Relaxed structures: Ti2Rh3

The outermost plane of Rh on both faces of a (001) film of Ti2Rh3 was replaced by Co, Ni or Ir. The film has 5 atoms in its cell. They relaxed, at the in-plane lattice that an earlier step gave it.

A (001) film of Ti2Rh3, about 8 Å thick, relaxed in PBEsol (GPAW):
5
Lattice="3.105 0 0 0 3.105 0 0 0 18.6218" pbc="T T F"
Rh 1.552 1.552 6.502
Ti 0 0 7.72
Rh 1.552 1.552 9.311
Ti 0 0 10.902
Rh 1.552 1.552 12.119

A (001) film of Ti2Rh3, about 8 Å thick, relaxed in LDA (our DFT code):
5
Lattice="3.105 0 0 0 3.105 0 0 0 18.6218" pbc="T T F"
Rh 1.552 1.552 6.578
Ti 0 0 7.749
Rh 1.552 1.552 9.311
Ti 0 0 10.873
Rh 1.552 1.552 12.044

A (001) film of Ti2Rh3, about 8 Å thick, relaxed in r2SCAN (our DFT code):
5
Lattice="3.105 0 0 0 3.105 0 0 0 18.6218" pbc="T T F"
Rh 1.552 1.552 6.488
Ti 0 0 7.708
Rh 1.552 1.552 9.311
Ti 0 0 10.914
Rh 1.552 1.552 12.134

A (001) film of Ti2Rh3, about 8 Å thick, relaxed in MS0 (VASP):
5
Lattice="3.105 0 0 0 3.105 0 0 0 18.6218" pbc="T T F"
Rh 1.552 1.552 6.485
Ti 0 0 7.716
Rh 1.552 1.552 9.311
Ti 0 0 10.906
Rh 1.552 1.552 12.136

A (001) film of Ti2Rh3, about 8 Å thick, with Co for the outermost Rh, spin-polarized, relaxed in PBEsol (GPAW):
5
Lattice="3.105 0 0 0 3.105 0 0 0 18.5684" pbc="T T F"
Co 1.552 1.552 6.595
Ti 0 0 7.677
Rh 1.552 1.552 9.284
Ti 0 0 10.891
Co 1.552 1.552 11.973

A (001) film of Ti2Rh3, about 8 Å thick, with Co for the outermost Rh, spin-polarized, relaxed in LDA (our DFT code) (doubtful):
5
Lattice="3.105 0 0 0 3.105 0 0 0 18.5684" pbc="T T F"
Co 1.552 1.552 6.703
Ti 0 0 7.708
Rh 1.552 1.552 9.284
Ti 0 0 10.861
Co 1.552 1.552 11.865

A (001) film of Ti2Rh3, about 8 Å thick, with Co for the outermost Rh, spin-polarized, relaxed in r2SCAN (our DFT code) (doubtful):
5
Lattice="3.105 0 0 0 3.105 0 0 0 18.5684" pbc="T T F"
Co 1.552 1.552 6.462
Ti 0 0 7.655
Rh 1.552 1.552 9.284
Ti 0 0 10.913
Co 1.552 1.552 12.106

A (001) film of Ti2Rh3, about 8 Å thick, with Co for the outermost Rh, spin-polarized, relaxed in MS0 (VASP) (doubtful):
5
Lattice="3.105 0 0 0 3.105 0 0 0 18.5684" pbc="T T F"
Co 1.552 1.552 6.42
Ti 0 0 7.651
Rh 1.552 1.552 9.284
Ti 0 0 10.918
Co 1.552 1.552 12.148

A (001) film of Ti2Rh3, about 8 Å thick, with Ni for the outermost Rh, relaxed in PBEsol (GPAW):
5
Lattice="3.105 0 0 0 3.105 0 0 0 18.5684" pbc="T T F"
Ni 1.552 1.552 6.512
Ti 0 0 7.682
Rh 1.552 1.552 9.284
Ti 0 0 10.887
Ni 1.552 1.552 12.057

A (001) film of Ti2Rh3, about 8 Å thick, with Ni for the outermost Rh, relaxed in LDA (our DFT code):
5
Lattice="3.105 0 0 0 3.105 0 0 0 18.5684" pbc="T T F"
Ni 1.552 1.552 6.647
Ti 0 0 7.733
Rh 1.552 1.552 9.284
Ti 0 0 10.835
Ni 1.552 1.552 11.921

A (001) film of Ti2Rh3, about 8 Å thick, with Ni for the outermost Rh, relaxed in r2SCAN (our DFT code):
5
Lattice="3.105 0 0 0 3.105 0 0 0 18.5684" pbc="T T F"
Ni 1.552 1.552 6.477
Ti 0 0 7.662
Rh 1.552 1.552 9.284
Ti 0 0 10.907
Ni 1.552 1.552 12.091

A (001) film of Ti2Rh3, about 8 Å thick, with Ni for the outermost Rh, relaxed in MS0 (VASP):
5
Lattice="3.105 0 0 0 3.105 0 0 0 18.5684" pbc="T T F"
Ni 1.552 1.552 6.48
Ti 0 0 7.663
Rh 1.552 1.552 9.284
Ti 0 0 10.905
Ni 1.552 1.552 12.089

A (001) film of Ti2Rh3, about 8 Å thick, with Ir for the outermost Rh, relaxed in PBEsol (GPAW):
5
Lattice="3.105 0 0 0 3.105 0 0 0 18.5684" pbc="T T F"
Ir 1.552 1.552 6.448
Ti 0 0 7.675
Rh 1.552 1.552 9.284
Ti 0 0 10.893
Ir 1.552 1.552 12.121

A (001) film of Ti2Rh3, about 8 Å thick, with Ir for the outermost Rh, relaxed in LDA (our DFT code):
5
Lattice="3.105 0 0 0 3.105 0 0 0 18.5684" pbc="T T F"
Ir 1.552 1.552 6.516
Ti 0 0 7.707
Rh 1.552 1.552 9.284
Ti 0 0 10.861
Ir 1.552 1.552 12.053

A (001) film of Ti2Rh3, about 8 Å thick, with Ir for the outermost Rh, relaxed in r2SCAN (our DFT code):
5
Lattice="3.105 0 0 0 3.105 0 0 0 18.5684" pbc="T T F"
Ir 1.552 1.552 6.429
Ti 0 0 7.663
Rh 1.552 1.552 9.284
Ti 0 0 10.906
Ir 1.552 1.552 12.139

A (001) film of Ti2Rh3, about 8 Å thick, with Ir for the outermost Rh, relaxed in MS0 (VASP):
5
Lattice="3.105 0 0 0 3.105 0 0 0 18.5684" pbc="T T F"
Ir 1.552 1.552 6.442
Ti 0 0 7.674
Rh 1.552 1.552 9.284
Ti 0 0 10.894
Ir 1.552 1.552 12.127
